Relaxed structures: Ti2PtNiGe2

Films of Ti2PtNiGe2 with (11-20) faces were cut to different thicknesses. Each has the bulk's composition, and bare surfaces. Indices refer to the conventional cell of the ordered crystal (R3m). On the cubic axes of the simpler crystal in which Ni and Pt aren't told apart, (11-20) is of the type {110}. The in-plane lattice was held at the bulk's, and all atoms relaxed.

The (11-20) surface of Ti2PtNiGe2 (R3m), 4.1 Å film, relaxed in PBEsol (Quantum ESPRESSO):
12
Lattice="7.0707 0.0003 0 -2.3431 6.6487 0 0 0 15.0362" pbc="T T F"
Pt 3.531 2.507 6.438
Ge 3.562 5.102 6.426
Ge 1.112 1.6 6.468
Ni -1.155 5.805 6.593
Ti -1.098 3.326 6.704
Ti 1.17 6.594 6.683
Ti 0.074 0.002 8.332
Ni 0.017 2.48 8.443
Ti 2.341 3.27 8.353
Ge 4.734 1.778 8.611
Ge -0.06 4.924 8.568
Pt 2.36 5.831 8.598

The (11-20) surface of Ti2PtNiGe2 (R3m), 6.1 Å film, relaxed in PBEsol (Quantum ESPRESSO):
18
Lattice="7.0707 0.0003 0 -2.3431 6.6487 0 0 0 17.0723" pbc="T T F"
Ge 1.093 1.622 6.48
Ti 1.048 6.621 6.512
Pt 3.522 2.475 6.563
Ti -1.08 3.35 6.557
Ge 3.763 4.955 6.574
Ni -1.137 5.828 6.644
Ti 0.045 0.072 8.536
Ge 4.813 1.705 8.536
Ni -0.047 2.549 8.536
Ti 2.222 3.3 8.536
Ge -0.065 4.967 8.536
Pt 2.32 5.854 8.536
Ni -1.137 5.828 10.429
Pt 3.522 2.475 10.509
Ti -1.08 3.35 10.515
Ge 3.763 4.955 10.499
Ge 1.093 1.622 10.592
Ti 1.048 6.621 10.56

The (11-20) surface of Ti2PtNiGe2 (R3m), 8.1 Å film, relaxed in PBEsol (Quantum ESPRESSO):
24
Lattice="7.0707 0.0003 0 -2.3431 6.6487 0 0 0 19.1085" pbc="T T F"
Ge 1.089 1.629 6.472
Ti 1.055 6.61 6.501
Pt 3.536 2.466 6.559
Ti -1.06 3.332 6.59
Ge 3.762 4.953 6.559
Ni -1.134 5.826 6.669
Ti 0.041 0.062 8.528
Ge 4.806 1.708 8.549
Ti 2.254 3.297 8.516
Pt 2.33 5.837 8.502
Ni -0.019 2.53 8.554
Ge -0.069 4.969 8.569
Ge 1.102 1.645 10.54
Pt 3.501 2.512 10.606
Ti -1.131 3.386 10.581
Ge 3.634 5.032 10.559
Ni -1.191 5.854 10.555
Ti 1.082 6.621 10.593
Ni 0.037 2.502 12.44
Ti 0.111 0.008 12.519
Ge 4.933 1.629 12.55
Pt 2.364 5.791 12.549
Ti 2.227 3.285 12.608
Ge -0.083 4.953 12.637
